Relaxed structures: SrAl4

Films of SrAl4 with (100) faces were cut to different thicknesses. Each has the bulk's composition, and bare surfaces. The in-plane lattice was held at the bulk's, and all atoms relaxed.

The (100) surface of SrAl4 (I4/mmm), 8.8 Å film, relaxed in PBEsol (VASP):
20
Lattice="11.1967 0 0 0 4.4126 0 0 0 19.6189" pbc="T T F"
Al 1.326 2.206 6.344
Al 9.871 2.206 6.344
Sr 5.598 2.206 6.517
Al 2.765 0 6.566
Al 8.432 0 6.566
Sr 0 0 8.69
Al 4.299 0 8.713
Al 6.898 0 8.713
Al 2.749 2.206 8.654
Al 8.448 2.206 8.654
Al 1.299 2.206 10.906
Sr 5.598 2.206 10.929
Al 9.897 2.206 10.906
Al 2.85 0 10.965
Al 8.347 0 10.965
Sr 0 0 13.102
Al 2.834 2.206 13.053
Al 8.363 2.206 13.053
Al 4.272 0 13.275
Al 6.924 0 13.275
